Relaxed structures: Rh4CoAl5

Films of Rh4CoAl5 were cut with (110) or (101) faces. Each has the bulk's composition, and bare surfaces. Indices refer to the conventional cell of the ordered crystal (P4/mmm). On the cubic axes of the simpler crystal in which Co and Rh aren't told apart, (110) is of the type {110} and (101) is of the type {510}. The in-plane lattice was held at the bulk's, and all atoms relaxed.

The (110) surface of Rh4CoAl5 (P4/mmm), 8.3 Å film, spin-polarized, relaxed in r2SCAN:
40
Lattice="14.6916 0 0 0 4.184 0 0 0 19.2572" pbc="T T F"
Al 4.36 0 6.43
Al 7.346 0 6.426
Al 10.332 0 6.43
Al 1.388 0 6.506
Al 13.303 0 6.506
Rh 5.857 2.092 6.544
Rh 8.834 2.092 6.544
Co 0 2.092 6.603
Rh 2.857 2.092 6.558
Rh 11.835 2.092 6.558
Al 4.37 2.092 8.543
Al 7.346 2.092 8.546
Al 10.322 2.092 8.543
Co 0 0 8.635
Rh 2.883 0 8.621
Rh 5.858 0 8.612
Rh 8.834 0 8.612
Rh 11.809 0 8.621
Al 1.375 2.092 8.577
Al 13.317 2.092 8.577
Co 0 2.092 10.623
Rh 2.883 2.092 10.636
Rh 5.858 2.092 10.645
Rh 8.834 2.092 10.645
Rh 11.809 2.092 10.636
Al 1.375 0 10.68
Al 4.37 0 10.714
Al 7.346 0 10.711
Al 10.322 0 10.714
Al 13.317 0 10.68
Co 0 0 12.655
Rh 2.857 0 12.7
Rh 5.857 0 12.713
Rh 8.834 0 12.713
Rh 11.835 0 12.7
Al 1.388 2.092 12.751
Al 4.36 2.092 12.828
Al 7.346 2.092 12.831
Al 10.332 2.092 12.828
Al 13.303 2.092 12.751

The (110) surface of Rh4CoAl5 (P4/mmm), 8.3 Å film, spin-polarized, relaxed in PBEsol:
40
Lattice="14.6787 0 0 0 4.1715 0 0 0 19.2572" pbc="T T F"
Al 4.333 0 6.412
Al 7.339 0 6.415
Al 10.346 0 6.412
Al 1.362 0 6.466
Al 13.317 0 6.466
Rh 2.839 2.086 6.583
Rh 5.845 2.086 6.56
Rh 8.834 2.086 6.56
Rh 11.84 2.086 6.583
Co 0 2.086 6.677
Co 0 0 8.626
Rh 2.88 0 8.612
Rh 5.852 0 8.604
Rh 8.827 0 8.604
Rh 11.798 0 8.612
Al 1.374 2.086 8.604
Al 4.359 2.086 8.56
Al 7.339 2.086 8.561
Al 10.319 2.086 8.56
Al 13.304 2.086 8.604
Co 0 2.086 10.631
Rh 2.88 2.086 10.646
Rh 11.798 2.086 10.646
Al 1.374 0 10.653
Al 4.359 0 10.697
Al 7.339 0 10.697
Al 10.319 0 10.697
Al 13.304 0 10.653
Rh 5.852 2.086 10.653
Rh 8.827 2.086 10.653
Co 0 0 12.58
Rh 2.839 0 12.674
Rh 5.845 0 12.697
Rh 8.834 0 12.697
Rh 11.84 0 12.674
Al 1.362 2.086 12.791
Al 4.333 2.086 12.846
Al 7.339 2.086 12.842
Al 10.346 2.086 12.846
Al 13.317 2.086 12.791

The (110) surface of Rh4CoAl5 (P4/mmm), 8.3 Å film, spin-polarized, relaxed in r2SCAN+rVV10:
40
Lattice="14.6585 0 0 0 4.1748 0 0 0 19.2572" pbc="T T F"
Al 4.351 0 6.425
Al 7.329 0 6.421
Al 10.308 0 6.425
Al 1.386 0 6.504
Al 13.272 0 6.504
Co 0 2.087 6.61
Rh 2.851 2.087 6.564
Rh 5.844 2.087 6.551
Rh 8.814 2.087 6.551
Rh 11.807 2.087 6.564
Al 4.361 2.087 8.549
Al 10.298 2.087 8.549
Co 0 0 8.634
Rh 2.877 0 8.621
Rh 5.845 0 8.612
Rh 8.813 0 8.612
Rh 11.782 0 8.621
Al 1.373 2.087 8.582
Al 7.329 2.087 8.551
Al 13.286 2.087 8.582
Co 0 2.087 10.623
Rh 2.877 2.087 10.636
Rh 5.845 2.087 10.645
Rh 8.813 2.087 10.645
Rh 11.782 2.087 10.636
Al 1.373 0 10.675
Al 4.361 0 10.709
Al 7.329 0 10.706
Al 10.298 0 10.709
Al 13.286 0 10.675
Co 0 0 12.647
Rh 2.851 0 12.693
Rh 5.844 0 12.707
Rh 8.814 0 12.707
Rh 11.807 0 12.693
Al 1.386 2.087 12.753
Al 4.351 2.087 12.832
Al 7.329 2.087 12.837
Al 10.308 2.087 12.832
Al 13.272 2.087 12.753

The (101) surface of Rh4CoAl5 (P4/mmm), 11.6 Å film, spin-polarized, relaxed in r2SCAN:
40
Lattice="14.9865 0 0 0 2.9585 0 0 0 24.036" pbc="T T F"
Rh 8.72 0 6.63
Al 0.785 1.479 6.665
Al 3.962 1.479 7.16
Rh 11.715 0 7.264
Al 7.032 1.479 7.56
Co 14.329 0 7.783
Rh 2.247 0 8.149
Al 9.931 1.479 8.18
Rh 5.215 0 8.71
Al 12.748 1.479 8.926
Rh 8.092 0 9.428
Al 0.427 1.479 9.414
Al 3.429 1.479 9.956
Rh 10.976 0 10.068
Al 6.354 1.479 10.536
Co 13.831 0 10.606
Rh 1.681 0 11.092
Al 9.24 1.479 11.167
Rh 4.599 0 11.696
Al 12.199 1.479 11.758
Rh 7.479 0 12.34
Al 14.867 1.479 12.278
Rh 10.397 0 12.944
Al 2.839 1.479 12.869
Co 13.234 0 13.43
Al 5.725 1.479 13.5
Rh 1.102 0 13.968
Al 8.65 1.479 14.08
Rh 3.987 0 14.608
Al 11.652 1.479 14.622
Al 14.318 1.479 15.11
Rh 6.863 0 15.326
Rh 9.832 0 15.887
Al 2.148 1.479 15.856
Co 12.736 0 16.253
Al 5.047 1.479 16.476
Rh 0.364 0 16.772
Al 8.117 1.479 16.876
Rh 3.359 0 17.406
Al 11.294 1.479 17.371

The (101) surface of Rh4CoAl5 (P4/mmm), 11.6 Å film, spin-polarized, relaxed in PBEsol:
40
Lattice="14.9721 0 0 0 2.9497 0 0 0 24.036" pbc="T T F"
Rh 8.735 0 6.626
Al 0.743 1.475 6.714
Al 3.952 1.475 7.149
Rh 11.7 0 7.269
Al 7.015 1.475 7.521
Co 14.339 0 7.862
Rh 2.243 0 8.168
Al 9.922 1.475 8.178
Rh 5.206 0 8.707
Al 12.727 1.475 8.916
Rh 8.072 0 9.412
Al 0.445 1.475 9.453
Al 3.439 1.475 9.96
Rh 10.958 0 10.069
Al 6.343 1.475 10.528
Co 13.805 0 10.63
Rh 1.693 0 11.108
Al 9.211 1.475 11.149
Rh 4.6 0 11.703
Al 12.164 1.475 11.754
Rh 7.467 0 12.333
Al 14.875 1.475 12.282
Rh 10.374 0 12.928
Al 2.856 1.475 12.887
Co 13.234 0 13.406
Al 5.724 1.475 13.508
Rh 1.109 0 13.967
Al 8.629 1.475 14.076
Rh 3.995 0 14.624
Al 11.622 1.475 14.583
Al 14.312 1.475 15.12
Rh 6.861 0 15.329
Rh 9.824 0 15.868
Al 2.145 1.475 15.858
Co 12.7 0 16.174
Al 5.052 1.475 16.515
Rh 0.367 0 16.767
Al 8.115 1.475 16.887
Al 11.324 1.475 17.322
Rh 3.333 0 17.41

The (101) surface of Rh4CoAl5 (P4/mmm), 11.6 Å film, spin-polarized, relaxed in r2SCAN+rVV10:
40
Lattice="14.9528 0 0 0 2.952 0 0 0 24.036" pbc="T T F"
Rh 8.708 0 6.633
Al 0.784 1.476 6.674
Al 3.958 1.476 7.146
Rh 11.692 0 7.271
Al 7.011 1.476 7.558
Co 14.299 0 7.798
Rh 2.243 0 8.159
Al 9.909 1.476 8.188
Rh 5.203 0 8.718
Al 12.72 1.476 8.934
Rh 8.073 0 9.427
Al 0.432 1.476 9.422
Al 3.424 1.476 9.957
Rh 10.952 0 10.07
Al 6.338 1.476 10.536
Co 13.8 0 10.612
Rh 1.68 0 11.098
Al 9.216 1.476 11.165
Rh 4.589 0 11.7
Al 12.169 1.476 11.758
Rh 7.463 0 12.336
Al 14.835 1.476 12.278
Rh 10.372 0 12.938
Al 2.836 1.476 12.871
Co 13.205 0 13.424
Al 5.714 1.476 13.5
Rh 1.1 0 13.966
Al 8.628 1.476 14.079
Rh 3.979 0 14.609
Al 11.62 1.476 14.614
Al 14.284 1.476 15.102
Rh 6.849 0 15.318
Al 2.142 1.476 15.848
Rh 9.808 0 15.877
Co 12.705 0 16.238
Al 5.04 1.476 16.478
Rh 0.359 0 16.765
Al 8.093 1.476 16.89
Rh 3.344 0 17.403
Al 11.267 1.476 17.362
